Crystal record: Mg2Zn2STe3 (Pm)

This crystal was built from Hg2Zn2STe3 (Pm; itself made from HgZnTe2 by substitution) by replacing Hg by Mg.

Method
The geometry is from PBEsol (VASP, 450 eV cutoff) under symmetry constraints. Values from the machine-learned potential PET-OMAD-S follow a separate relaxation.

Computing times, on virtual CPUs of a shared server
Method | k-points | One run
PBEsol (VASP) | 4×6×4 | 3 min on 1 CPU
PET-OMAD-S | n/a | under 1 s on 1 CPU
One run is the wall time to compute the 8-atom cell from scratch, at fixed geometry with those k-points, plus any analysis of its bands, orbitals and charges, which differs between methods.

Spin-orbit coupling is left out of the properties listed below, though the crystal holds Te. The formation energy's elemental references include the S8 molecule.

Properties
Property | PBEsol | PET-OMAD-S
Band gap (eV) | 0.52 | n/a
Formation energy (eV/atom) | −0.630 | −0.642
Volume per atom (Å³) | 27.94 | 27.92
Bulk modulus (GPa) | n/a | 44
Harmonic-mean electron mass (m_e) | 0.124 | n/a
Harmonic-mean hole mass (m_e) | 0.30 | n/a

In PBEsol the gap is direct; the valence edge is mainly Te p. Local-orbital PBE in the program SIESTA disagrees on the band gap, giving 0.84 eV.

Stability
At 0 K, PET-OMAD-S finds no imaginary vibration in a supercell of 16 atoms.

Structure
The crystal is monoclinic (Pm). Its primitive cell in POSCAR format:
Mg2Zn2STe3
1.0
2.4445 0 -6.9447
0 -4.2721 0
-7.5077 0 -0.0721
S Zn Te Mg
1 2 3 2
Direct
0.6297 0.5 0.3915
0.5131 0 0.4899
0.974 0.5 0.4877
0.1263 0 0.3798
0.6132 0 0.8598
0.128 0.5 0.855
0.9984 0 0.9955
0.5174 0.5 0.0408